Relaxed structures: PtSeTe

A uniaxial stress strained PtSeTe along [1-100]. Positive strain is tensile. The atoms and the rest of the lattice relaxed, so that the only stress is the imposed one.

PtSeTe (P-3m1), relaxed in BEEF-vdW (VASP):
{"group": "P-3m1", "cell": {"a": 3.963, "c": 10.739}, "sites": [["Pt", "1a", 0, 0, 0], ["Pt", "1b", 0, 0, 0.5], ["Se", "2d", "1/3", "2/3", 0.6153], ["Te", "2d", "1/3", "2/3", 0.1347]]}

PtSeTe (P-3m1), relaxed in HSE06+D3(BJ) (our DFT code):
{"group": "P-3m1", "cell": {"a": 3.871, "c": 9.648}, "sites": [["Pt", "1a", 0, 0, 0], ["Pt", "1b", 0, 0, 0.5], ["Se", "2d", "1/3", "2/3", 0.6235], ["Te", "2d", "1/3", "2/3", 0.1447]]}

PtSeTe (P-3m1), relaxed in optB88-vdW (CP2K):
{"group": "P-3m1", "cell": {"a": 3.963, "c": 10.631}, "sites": [["Pt", "1a", 0, 0, 0], ["Pt", "1b", 0, 0, 0.5], ["Se", "2d", "1/3", "2/3", 0.6173], ["Te", "2d", "1/3", "2/3", 0.1387]]}

PtSeTe (P-3m1), -0.75% uniaxial strain along [1-100], relaxed in r2SCAN+D3(BJ) (our DFT code):
{"group": "C2/m", "cell": {"a": 6.71, "b": 3.911, "c": 10.27, "beta": 90.31}, "sites": [["Pt", "2a", 0, 0, 0], ["Pt", "2c", 0, 0, 0.5], ["Se", "4i", 0.1671, 0.5, 0.6188], ["Te", "4i", 0.1668, 0.5, 0.1392]]}

PtSeTe (P-3m1), -0.75% uniaxial strain along [1-100], relaxed in rVV10 (our DFT code):
{"group": "C2/m", "cell": {"a": 6.854, "b": 3.996, "c": 10.479, "beta": 90.31}, "sites": [["Pt", "2a", 0, 0, 0], ["Pt", "2c", 0, 0, 0.5], ["Se", "4i", 0.1672, 0.5, 0.6194], ["Te", "4i", 0.1668, 0.5, 0.1397]]}

PtSeTe (P-3m1), -0.75% uniaxial strain along [1-100], relaxed in BEEF-vdW (VASP):
{"group": "C2/m", "cell": {"a": 6.812, "b": 3.972, "c": 10.794, "beta": 90.37}, "sites": [["Pt", "2a", 0, 0, 0], ["Pt", "2c", 0, 0, 0.5], ["Se", "4i", 0.1673, 0.5, 0.6152], ["Te", "4i", 0.1669, 0.5, 0.1345]]}

PtSeTe (P-3m1), -0.75% uniaxial strain along [1-100], relaxed in HSE06+D3(BJ) (our DFT code):
{"group": "C2/m", "cell": {"a": 6.656, "b": 3.881, "c": 9.679, "beta": 90.31}, "sites": [["Pt", "2a", 0, 0, 0], ["Pt", "2c", 0, 0, 0.5], ["Se", "4i", 0.1669, 0.5, 0.6236], ["Te", "4i", 0.1666, 0.5, 0.1448]]}

PtSeTe (P-3m1), -1.5% uniaxial strain along [1-100], relaxed in r2SCAN+D3(BJ) (our DFT code):
{"group": "C2/m", "cell": {"a": 6.659, "b": 3.92, "c": 10.319, "beta": 90.64}, "sites": [["Pt", "2a", 0, 0, 0], ["Pt", "2c", 0, 0, 0.5], ["Se", "4i", 0.1675, 0.5, 0.6188], ["Te", "4i", 0.1669, 0.5, 0.1392]]}

PtSeTe (P-3m1), -1.5% uniaxial strain along [1-100], relaxed in rVV10 (our DFT code):
{"group": "C2/m", "cell": {"a": 6.803, "b": 4.006, "c": 10.52, "beta": 90.62}, "sites": [["Pt", "2a", 0, 0, 0], ["Pt", "2c", 0, 0, 0.5], ["Se", "4i", 0.1676, 0.5, 0.6194], ["Te", "4i", 0.1668, 0.5, 0.1397]]}

PtSeTe (P-3m1), -1.5% uniaxial strain along [1-100], relaxed in BEEF-vdW (VASP):
{"group": "C2/m", "cell": {"a": 6.761, "b": 3.98, "c": 10.853, "beta": 90.76}, "sites": [["Pt", "2a", 0, 0, 0], ["Pt", "2c", 0, 0, 0.5], ["Se", "4i", 0.1679, 0.5, 0.615], ["Te", "4i", 0.1672, 0.5, 0.1344]]}

PtSeTe (P-3m1), -1.5% uniaxial strain along [1-100], relaxed in HSE06+D3(BJ) (our DFT code):
{"group": "C2/m", "cell": {"a": 6.606, "b": 3.89, "c": 9.711, "beta": 90.62}, "sites": [["Pt", "2a", 0, 0, 0], ["Pt", "2c", 0, 0, 0.5], ["Se", "4i", 0.1671, 0.5, 0.6237], ["Te", "4i", 0.1666, 0.5, 0.1449]]}

PtSeTe (P-3m1), -2.25% uniaxial strain along [1-100], relaxed in r2SCAN+D3(BJ) (our DFT code):
{"group": "C2/m", "cell": {"a": 6.609, "b": 3.929, "c": 10.371, "beta": 91.0}, "sites": [["Pt", "2a", 0, 0, 0], ["Pt", "2c", 0, 0, 0.5], ["Se", "4i", 0.1679, 0.5, 0.6187], ["Te", "4i", 0.167, 0.5, 0.1391]]}

PtSeTe (P-3m1), -2.25% uniaxial strain along [1-100], relaxed in rVV10 (our DFT code):
{"group": "C2/m", "cell": {"a": 6.751, "b": 4.015, "c": 10.563, "beta": 90.94}, "sites": [["Pt", "2a", 0, 0, 0], ["Pt", "2c", 0, 0, 0.5], ["Se", "4i", 0.168, 0.5, 0.6195], ["Te", "4i", 0.1669, 0.5, 0.1397]]}

PtSeTe (P-3m1), -2.25% uniaxial strain along [1-100], relaxed in BEEF-vdW (VASP):
{"group": "C2/m", "cell": {"a": 6.71, "b": 3.989, "c": 10.919, "beta": 91.16}, "sites": [["Pt", "2a", 0, 0, 0], ["Pt", "2c", 0, 0, 0.5], ["Se", "4i", 0.1685, 0.5, 0.6148], ["Te", "4i", 0.1675, 0.5, 0.1341]]}

PtSeTe (P-3m1), -2.25% uniaxial strain along [1-100], relaxed in HSE06+D3(BJ) (our DFT code):
{"group": "C2/m", "cell": {"a": 6.556, "b": 3.899, "c": 9.747, "beta": 90.91}, "sites": [["Pt", "2a", 0, 0, 0], ["Pt", "2c", 0, 0, 0.5], ["Se", "4i", 0.167, 0.5, 0.6238], ["Te", "4i", 0.1663, 0.5, 0.145]]}

PtSeTe (P-3m1), -2.25% uniaxial strain along [1-100], relaxed in optB88-vdW (CP2K):
{"group": "C2/m", "cell": {"a": 6.711, "b": 3.989, "c": 10.776, "beta": 91.03}, "sites": [["Pt", "2a", 0, 0, 0], ["Pt", "2c", 0, 0, 0.5], ["Se", "4i", 0.168, 0.5, 0.6171], ["Te", "4i", 0.1672, 0.5, 0.1385]]}

PtSeTe (P-3m1), -2.25% uniaxial strain along [1-100], other dimensions held, relaxed in r2SCAN+D3(BJ) (our DFT code):
{"group": "C2/m", "cell": {"a": 6.608, "b": 3.903, "c": 10.222, "beta": 90.0}, "sites": [["Pt", "2a", 0, 0, 0], ["Pt", "2c", 0, 0, 0.5], ["Se", "4i", 0.1655, 0.5, 0.3795], ["Te", "4i", 0.1643, 0.5, 0.8588]]}

PtSeTe (P-3m1), -2.25% uniaxial strain along [1-100], other dimensions held, relaxed in rVV10 (our DFT code):
{"group": "C2/m", "cell": {"a": 6.751, "b": 3.987, "c": 10.439, "beta": 90.0}, "sites": [["Pt", "2a", 0, 0, 0], ["Pt", "2c", 0, 0, 0.5], ["Se", "4i", 0.1656, 0.5, 0.3791], ["Te", "4i", 0.1643, 0.5, 0.8586]]}

PtSeTe (P-3m1), -2.25% uniaxial strain along [1-100], other dimensions held, relaxed in BEEF-vdW (VASP):
{"group": "C2/m", "cell": {"a": 6.71, "b": 3.963, "c": 10.738, "beta": 90.0}, "sites": [["Pt", "2a", 0, 0, 0], ["Pt", "2c", 0, 0, 0.5], ["Se", "4i", 0.1654, 0.5, 0.383], ["Te", "4i", 0.1641, 0.5, 0.8633]]}

PtSeTe (P-3m1), -2.25% uniaxial strain along [1-100], other dimensions held, relaxed in HSE06+D3(BJ) (our DFT code):
{"group": "C2/m", "cell": {"a": 6.555, "b": 3.872, "c": 9.647, "beta": 90.0}, "sites": [["Pt", "2a", 0, 0, 0], ["Pt", "2c", 0, 0, 0.5], ["Se", "4i", 0.1653, 0.5, 0.3751], ["Te", "4i", 0.1644, 0.5, 0.8536]]}
